Relaxed structures: Zn4O3S

Films of Zn4O3S with (100) faces were cut to different thicknesses. Each has the bulk's composition, and bare surfaces. The in-plane lattice was held at the bulk's, and all atoms relaxed.

Zn4O3S (I-42m), relaxed in r2SCAN (VASP):
{"group": "I-42m", "cell": {"a": 4.792, "c": 9.386}, "sites": [["O", "2a", 0, 0, 0], ["O", "4d", 0, 0.5, 0.25], ["S", "2b", 0, 0, 0.5], ["Zn", "8i", 0.2236, 0.2236, 0.8634]]}

The (100) surface of Zn4O3S (I-42m), 7.2 Å film, relaxed in r2SCAN (VASP):
24
Lattice="4.7923 0 0 0 9.3864 0 0 0 19.9205" pbc="T T F"
S 2.396 0 7.063
Zn 1.255 3.351 7.192
Zn 3.538 6.036 7.192
O 2.396 4.693 7.548
O 4.745 2.243 7.644
O 0.047 7.143 7.644
Zn 1.144 0.897 8.639
Zn 3.648 8.489 8.639
Zn 3.536 3.108 8.815
Zn 1.257 6.279 8.815
O 0 0 9.96
O 2.396 2.109 9.96
S 0 4.693 9.96
O 2.396 7.277 9.96
Zn 1.257 3.108 11.105
Zn 3.536 6.279 11.105
Zn 3.648 0.897 11.282
Zn 1.144 8.489 11.282
O 0.047 2.243 12.277
O 4.745 7.143 12.277
O 2.396 4.693 12.373
Zn 3.538 3.351 12.728
Zn 1.255 6.036 12.728
S 2.396 0 12.858

The (100) surface of Zn4O3S (I-42m), 7.2 Å film, relaxed in PBEsol (VASP):
24
Lattice="4.7792 0 0 0 9.3817 0 0 0 19.9205" pbc="T T F"
S 2.39 0 7.08
Zn 1.236 3.358 7.235
Zn 3.544 6.024 7.235
O 4.714 2.229 7.626
O 2.39 4.691 7.578
O 0.065 7.152 7.626
Zn 1.147 0.905 8.652
Zn 3.632 8.477 8.652
Zn 3.524 3.115 8.811
Zn 1.255 6.267 8.811
O 0 0 9.96
O 2.39 2.112 9.96
S 0 4.691 9.96
O 2.39 7.269 9.96
Zn 1.255 3.115 11.109
Zn 3.524 6.267 11.109
Zn 3.632 0.905 11.269
Zn 1.147 8.477 11.269
O 0.065 2.229 12.295
O 2.39 4.691 12.342
O 4.714 7.152 12.295
Zn 3.544 3.358 12.686
Zn 1.236 6.024 12.686
S 2.39 0 12.841

The (100) surface of Zn4O3S (I-42m), 9.6 Å film, relaxed in r2SCAN (VASP):
32
Lattice="4.7923 0 0 0 9.3864 0 0 0 22.3102" pbc="T T F"
S 2.396 0 7.174
Zn 1.207 3.362 7.182
Zn 3.586 6.024 7.182
O 2.396 4.693 7.452
O 4.724 2.23 7.652
O 0.068 7.156 7.652
Zn 1.139 0.948 8.717
Zn 3.653 8.438 8.717
Zn 3.48 3.158 8.754
Zn 1.313 6.228 8.754
S 0 4.693 9.85
O 0 0 10.029
O 2.325 2.239 9.982
O 2.467 7.147 9.982
Zn 3.714 1.28 11.08
Zn 1.079 8.106 11.08
Zn 1.318 3.413 11.231
Zn 3.475 5.973 11.231
O 4.722 2.454 12.328
O 2.396 4.693 12.282
O 0.071 6.933 12.328
S 2.396 0 12.46
Zn 1.084 1.535 13.556
Zn 3.535 3.745 13.593
Zn 1.257 5.641 13.593
Zn 3.709 7.852 13.556
O 2.328 2.463 14.658
O 2.465 6.923 14.658
O 0 0 14.858
Zn 3.603 1.331 15.128
S 0 4.693 15.136
Zn 1.189 8.056 15.128

The (100) surface of Zn4O3S (I-42m), 9.6 Å film, relaxed in PBEsol (VASP):
32
Lattice="4.7792 0 0 0 9.3817 0 0 0 22.3102" pbc="T T F"
S 2.39 0 7.186
Zn 1.178 3.382 7.237
Zn 3.601 5.999 7.237
O 2.39 4.691 7.489
O 4.691 2.21 7.63
O 0.088 7.172 7.63
Zn 1.134 0.948 8.719
Zn 3.645 8.433 8.719
Zn 3.463 3.137 8.759
Zn 1.316 6.244 8.759
S 0 4.691 9.833
O 0 0 10.034
O 2.306 2.232 9.991
O 2.473 7.15 9.991
Zn 3.692 1.269 11.083
Zn 1.087 8.113 11.083
Zn 1.302 3.422 11.227
Zn 3.477 5.96 11.227
O 4.696 2.459 12.319
O 2.39 4.691 12.276
O 0.084 6.922 12.319
S 2.39 0 12.478
Zn 1.074 1.554 13.551
Zn 3.524 3.743 13.591
Zn 1.255 5.639 13.591
Zn 3.705 7.828 13.551
O 2.302 2.481 14.68
O 2.477 6.901 14.68
O 0 0 14.821
Zn 3.568 1.308 15.074
S 0 4.691 15.124
Zn 1.211 8.073 15.074

The (100) surface of Zn4O3S (I-42m), 11.9 Å film, relaxed in r2SCAN (VASP):
40
Lattice="4.7923 0 0 0 9.3864 0 0 0 24.7" pbc="T T F"
S 2.396 0 7.135
Zn 1.213 3.363 7.16
Zn 3.58 6.023 7.16
O 2.396 4.693 7.454
O 4.716 2.251 7.638
O 0.076 7.135 7.638
Zn 1.148 0.961 8.678
Zn 3.644 8.425 8.678
Zn 3.487 3.185 8.756
Zn 1.305 6.201 8.756
S 0 4.693 9.9
O 0 0 9.957
O 2.332 2.263 9.972
O 2.46 7.124 9.972
Zn 3.737 1.264 11.036
Zn 1.056 8.123 11.036
Zn 1.321 3.396 11.264
Zn 3.472 5.99 11.264
S 2.396 0 12.35
O 0 2.363 12.35
O 2.396 4.693 12.35
O 0 7.023 12.35
Zn 3.472 3.396 13.436
Zn 1.321 5.99 13.436
Zn 1.056 1.264 13.664
Zn 3.737 8.123 13.664
O 0 0 14.743
O 2.46 2.263 14.728
O 2.332 7.124 14.728
S 0 4.693 14.8
Zn 1.305 3.185 15.943
Zn 3.487 6.201 15.943
Zn 3.644 0.961 16.022
Zn 1.148 8.425 16.022
O 0.076 2.251 17.062
O 4.716 7.135 17.062
O 2.396 4.693 17.246
Zn 3.58 3.363 17.54
Zn 1.213 6.023 17.54
S 2.396 0 17.565

The (100) surface of Zn4O3S (I-42m), 11.9 Å film, relaxed in PBEsol (VASP):
40
Lattice="4.7792 0 0 0 9.3817 0 0 0 24.7" pbc="T T F"
S 2.39 0 7.146
Zn 1.194 3.373 7.224
Zn 3.585 6.009 7.224
O 2.39 4.691 7.502
O 4.686 2.23 7.63
O 0.093 7.151 7.63
Zn 1.154 0.96 8.689
Zn 3.625 8.422 8.689
Zn 3.483 3.178 8.771
Zn 1.296 6.203 8.771
S 0 4.691 9.91
O 0 0 9.963
O 2.321 2.256 9.982
O 2.458 7.126 9.982
Zn 3.726 1.259 11.042
Zn 1.053 8.122 11.042
Zn 1.318 3.394 11.269
Zn 3.461 5.988 11.269
S 2.39 0 12.35
O 0 2.361 12.35
O 2.39 4.691 12.35
O 0 7.021 12.35
Zn 3.461 3.394 13.431
Zn 1.318 5.988 13.431
Zn 1.053 1.259 13.658
Zn 3.726 8.122 13.658
O 0 0 14.737
O 2.458 2.256 14.718
O 2.321 7.126 14.718
S 0 4.691 14.79
Zn 1.296 3.178 15.929
Zn 3.483 6.203 15.929
Zn 3.625 0.96 16.011
Zn 1.154 8.422 16.011
O 0.093 2.23 17.07
O 4.686 7.151 17.07
O 2.39 4.691 17.198
Zn 3.585 3.373 17.476
Zn 1.194 6.009 17.476
S 2.39 0 17.554
